Computed properties of Co4AgAuZn2 (P21/m)

Co4AgAuZn2 was derived from Co2AuZn (P-1; itself made from NiZn by substitution) by making a 2 + 2 superlattice of Au and Ag (100) planes ({0001} on the underlying hexagonal axes).

Method
The geometry is from LDA (VASP, 450 eV cutoff) under symmetry constraints. Values from the machine-learned potential PET-OMat-S follow a separate relaxation.

Computing times, on virtual CPUs of a shared server
Method | k-points | One run
LDA (VASP) | 11×7×2 | 4.8 min on 16 CPUs
PET-OMat-S | n/a | under 1 s on 1 CPU
One run is the wall time to compute the 16-atom cell from scratch, at fixed geometry with those k-points, plus any analysis of its bands, orbitals and charges, which differs between methods.

Bulk Co4AgAuZn2 (2 + 2 superlattice) was computed with parallel spins. At its relaxed geometry under LDA, one antiparallel start ends about 85 meV per magnetic atom higher, and no other order was tried. The k-mesh alone can make changes of about 3% in the density of states, so its trend here is hardly resolved.

Structure
data_Co4AgAuZn2
_symmetry_space_group_name_H-M 'P21/m'
_symmetry_Int_Tables_number 11
_cell_length_a 4.416
_cell_length_b 2.642
_cell_length_c 16.92
_cell_angle_alpha 90
_cell_angle_beta 93.26
_cell_angle_gamma 90
loop_
_atom_site_label
_atom_site_fract_x
_atom_site_fract_y
_atom_site_fract_z
Co1 0.2308 0.25 0.0028
Co2 0.733 0.25 0.5015
Co3 0.0221 0.25 0.2474
Co4 0.4855 0.75 0.2518
Zn1 0.1273 0.75 0.1251
Zn2 0.3772 0.25 0.3751
Ag1 0.6276 0.25 0.1245
Au1 0.1225 0.25 0.6256

Properties
Method | Formation energy (eV/atom) | Spin moment per atom (μB) | Volume per atom (Å³) | Bulk modulus (GPa)
LDA | 0.188 | 0.66 | 12.32 | n/a
PET-OMat-S | 0.178 | n/a | 13.47 | 136

It has no band gap in LDA, and the states at the Fermi level are mainly Co d.

Stability
At 0 K, PET-OMat-S finds no imaginary vibration at the zone centre. In LDA it is unstable against its elements.